Tetragonal IrPd6In from first principles

IrPd6In was modelled from IrRh6Zn (P4/mmm) by replacing Zn by In, then replacing Rh by Pd.

How was it computed?
The DFT code relaxed the cell in r2SCAN, with the DFT code's soft PAW datasets, plane waves to 500 eV, Gaussian smearing of 0.1 eV. A copy was also relaxed with the hybrid HSE06, PBEsol and the machine-learned potential PET-OMat-S.

Computing times, on virtual CPUs of a shared AMD EPYC server
Method | k-points | One run
r2SCAN | 10×10×5 | 3.1 min on 1 CPU
PBEsol | 10×10×5 | 1.8 min on 1 CPU
r2SCAN (second run) | 10×10×5 | 70 s on 1 CPU
HSE06 | 8×8×4 | 50 s on 12 CPUs
PET-OMat-S | n/a | under 1 s on 1 CPU
One run is the wall time to compute the 8-atom cell from scratch, at fixed geometry with those k-points, plus any analysis of its bands, orbitals and charges, which differs between methods.

r2SCAN tends to overstate a metal's moments. HSE06 tends to make a metal's bands too wide and its moments too large, so a GGA is often nearer to measurement. The density of states is a broadened average over interpolated bands, and can be 20% or more from the value at the Fermi level itself. The spins were started parallel, and another order may lie lower.

Where are the atoms?
The crystal is tetragonal (P4/mmm). Its primitive cell in POSCAR format:
IrPd6In
1.0
0 3.9307 0
0 0 3.9307
7.9508 0 0
In Pd Ir
1 6 1
Direct
0.5 0.5 0.5
0 0 0
0 0 0.5
0 0.5 0.2424
0 0.5 0.7576
0.5 0 0.2424
0.5 0 0.7576
0.5 0.5 0

What does the calculation predict?
Property | r2SCAN | HSE06 | PBEsol | PET-OMat-S
Formation energy (eV/atom) | −0.157 | −0.249 | −0.139 | −0.137
Spin moment per atom (μB) | 0.26 | 0.33 | 0.06 | n/a
Volume per atom (Å³) | 15.36 | 15.38 | 15.00 | 15.73
Bulk modulus (GPa) | 187 | 177 | 203 | 163
Density of states at E_F (states/eV per atom) | 0.86 | 0.41 | 1.34 | n/a
Shear modulus (GPa) | 63 | 62 | 68 | 54
Debye temperature from elasticity (K) | 300 | 296 | 309 | 279
Highest phonon at Γ (cm⁻¹) | n/a | 205 | 219 | 202

It has no band gap in r2SCAN, and the states at the Fermi level are mainly Pd d and Ir d. It has none in HSE06 either.

What is known of its stability?
At 0 K, PBEsol finds no imaginary vibration at the zone centre.